Relaxed structures: MgHg3ZnTe5

Films of MgHg3ZnTe5 with (100) faces were cut to different thicknesses. Each has the bulk's composition, and bare surfaces. Indices refer to the conventional cell of the ordered crystal (Imm2). On the tetragonal axes of the simpler crystal in which Mg and Zn aren't told apart, (100) is of the type {100}. The in-plane lattice was held at the bulk's, and all atoms relaxed.

The (100) surface of MgHg3ZnTe5 (Imm2), 4.5 Å film, relaxed in PBEsol (VASP):
20
Lattice="4.544 0 0 0 31.9182 0 0 0 15.2716" pbc="T T F"
Te 0 1.29 6.002
Te 0 14.315 6.17
Te 0 27.009 6.251
Te 0 20.462 6.354
Te 0 7.555 6.465
Mg 2.272 0.295 7.18
Hg 2.272 13.135 7.241
Hg 2.272 25.752 7.227
Zn 2.272 6.542 7.356
Hg 2.272 19.297 7.454
Hg 0 3.338 7.817
Zn 0 22.502 7.916
Hg 0 9.792 8.045
Hg 0 29.094 8.031
Mg 0 16.254 8.091
Te 2.272 23.514 8.806
Te 2.272 4.503 8.917
Te 2.272 11.05 9.021
Te 2.272 30.274 9.102
Te 2.272 17.249 9.27

The (100) surface of MgHg3ZnTe5 (Imm2), 6.8 Å film, relaxed in PBEsol (VASP):
30
Lattice="4.544 0 0 0 31.9182 0 0 0 17.5432" pbc="T T F"
Te 0 1.685 6.221
Te 0 7.669 6.306
Te 0 14.332 6.314
Te 0 27.182 6.28
Te 0 20.966 6.433
Mg 2.272 0.351 6.915
Zn 2.272 6.545 7.016
Hg 2.272 25.795 7.005
Hg 2.272 12.958 7.057
Hg 2.272 19.543 7.075
Hg 0 2.874 8.772
Te 2.272 4.637 8.772
Hg 0 9.02 8.772
Te 2.272 10.771 8.772
Mg 0 15.663 8.772
Te 2.272 17.335 8.772
Zn 0 22.168 8.772
Te 2.272 23.65 8.772
Hg 0 28.476 8.772
Te 2.272 30.233 8.772
Zn 2.272 6.545 10.527
Hg 2.272 12.958 10.486
Hg 2.272 19.543 10.468
Hg 2.272 25.795 10.538
Mg 2.272 0.351 10.629
Te 0 20.966 11.11
Te 0 7.669 11.237
Te 0 14.332 11.229
Te 0 1.685 11.322
Te 0 27.182 11.263

The (100) surface of MgHg3ZnTe5 (Imm2), 9.1 Å film, relaxed in PBEsol (VASP):
40
Lattice="4.544 0 0 0 31.9182 0 0 0 19.8148" pbc="T T F"
Te 0 14.305 6.143
Te 0 27.085 6.208
Te 0 1.66 6.258
Te 0 7.666 6.319
Te 0 20.891 6.336
Hg 2.272 13.05 7.086
Hg 2.272 25.767 7.089
Mg 2.272 0.482 7.244
Zn 2.272 6.647 7.183
Hg 2.272 19.55 7.152
Mg 0 15.789 8.474
Hg 0 28.581 8.539
Hg 0 3.16 8.589
Hg 0 9.319 8.56
Zn 0 22.236 8.562
Te 2.272 23.646 8.841
Te 2.272 10.966 8.895
Te 2.272 17.385 8.86
Te 2.272 30.235 8.948
Te 2.272 4.804 9.005
Te 0 20.763 10.81
Te 0 14.276 10.867
Te 0 26.925 10.92
Te 0 1.426 10.955
Te 0 7.687 10.973
Hg 2.272 19.119 11.226
Zn 2.272 6.277 11.253
Hg 2.272 12.622 11.276
Hg 2.272 25.278 11.255
Mg 2.272 31.749 11.341
Mg 0 16.442 12.57
Zn 0 22.606 12.632
Hg 0 3.59 12.663
Hg 0 9.808 12.726
Hg 0 29.009 12.729
Te 2.272 4.932 13.479
Te 2.272 23.625 13.496
Te 2.272 11.126 13.607
Te 2.272 17.62 13.557
Te 2.272 30.264 13.672
